Relaxed structures: NbMo11Al4

One point defect at a time was put into NbMo11Al4: Nb-on-Mo antisite (site 1 of 6); Mo vacancy (site 5 of 6). The perfect cell has 32 atoms. Its lattice was held, and the atoms relaxed.

A neutral Nb-on-Mo antisite (site 1 of 6) in NbMo11Al4 (Amm2), 32-atom cell, relaxed in r2SCAN:
{"group": "Imm2", "cell": {"a": 9.929, "b": 9.938, "c": 9.922}, "sites": [["Al", "4c", 0.2487, 0.5, 0.2508], ["Al", "4c", 0.25, 0.5, 0.75], ["Al", "4d", 0, 0.25, 0.0001], ["Al", "4d", 0, 0.2512, 0.4992], ["Mo", "2a", 0, 0, 0.1229], ["Mo", "2a", 0, 0, 0.8766], ["Mo", "2b", 0, 0.5, 0.1245], ["Mo", "2b", 0, 0.5, 0.3729], ["Mo", "2b", 0, 0.5, 0.877], ["Mo", "8e", 0.125, 0.2507, 0.2491], ["Mo", "8e", 0.1251, 0.25, 0.751], ["Mo", "8e", 0.2486, 0.3749, 0.0003], ["Mo", "8e", 0.2492, 0.1249, 0.9997], ["Nb", "2a", 0, 0, 0.3732], ["Nb", "2a", 0, 0, 0.6271], ["Nb", "2b", 0, 0.5, 0.6253]]}

A neutral Nb-on-Mo antisite (site 1 of 6) in NbMo11Al4 (Amm2), 32-atom cell, relaxed in PBEsol:
{"group": "Imm2", "cell": {"a": 9.875, "b": 9.884, "c": 9.87}, "sites": [["Al", "4c", 0.2488, 0.5, 0.2508], ["Al", "4c", 0.25, 0, 0.25], ["Al", "4d", 0, 0.25, 0.0001], ["Al", "4d", 0, 0.2511, 0.4992], ["Mo", "2a", 0, 0, 0.1231], ["Mo", "2a", 0, 0, 0.8764], ["Mo", "2b", 0, 0.5, 0.1246], ["Mo", "2b", 0, 0.5, 0.3732], ["Mo", "2b", 0, 0.5, 0.8768], ["Mo", "8e", 0.125, 0.2507, 0.2491], ["Mo", "8e", 0.1251, 0.25, 0.751], ["Mo", "8e", 0.2485, 0.3749, 0.0003], ["Mo", "8e", 0.2492, 0.125, 0.9997], ["Nb", "2a", 0, 0, 0.3734], ["Nb", "2a", 0, 0, 0.6269], ["Nb", "2b", 0, 0.5, 0.6253]]}

A neutral Mo vacancy (site 5 of 6) in NbMo11Al4 (Amm2), 32-atom cell, relaxed in r2SCAN:
{"group": "Imm2", "cell": {"a": 9.929, "b": 9.938, "c": 9.922}, "sites": [["Al", "4c", 0.2446, 0, 0.2477], ["Al", "4c", 0.2496, 0.5, 0.249], ["Al", "4d", 0, 0.2463, 0.0031], ["Al", "4d", 0, 0.2489, 0.4999], ["Mo", "2a", 0, 0, 0.366], ["Mo", "2a", 0, 0, 0.8839], ["Mo", "2b", 0, 0.5, 0.1239], ["Mo", "2b", 0, 0.5, 0.3733], ["Mo", "2b", 0, 0.5, 0.8768], ["Mo", "8e", 0.1244, 0.2529, 0.253], ["Mo", "8e", 0.1253, 0.2511, 0.7517], ["Mo", "8e", 0.2477, 0.3758, 0.4964], ["Mo", "8e", 0.2481, 0.3747, 0.999], ["Nb", "2a", 0, 0, 0.6252], ["Nb", "2b", 0, 0.5, 0.6263]]}

A neutral Mo vacancy (site 5 of 6) in NbMo11Al4 (Amm2), 32-atom cell, relaxed in PBEsol:
{"group": "Imm2", "cell": {"a": 9.875, "b": 9.884, "c": 9.87}, "sites": [["Al", "4c", 0.2436, 0, 0.2469], ["Al", "4c", 0.2497, 0.5, 0.2489], ["Al", "4d", 0, 0.2453, 0.0038], ["Al", "4d", 0, 0.2489, 0.5002], ["Mo", "2a", 0, 0, 0.367], ["Mo", "2a", 0, 0, 0.8829], ["Mo", "2b", 0, 0.5, 0.1238], ["Mo", "2b", 0, 0.5, 0.3735], ["Mo", "2b", 0, 0.5, 0.8766], ["Mo", "8e", 0.1246, 0.2531, 0.2531], ["Mo", "8e", 0.1253, 0.2513, 0.7519], ["Mo", "8e", 0.2476, 0.3756, 0.4963], ["Mo", "8e", 0.2479, 0.3747, 0.9988], ["Nb", "2a", 0, 0, 0.6252], ["Nb", "2b", 0, 0.5, 0.6264]]}
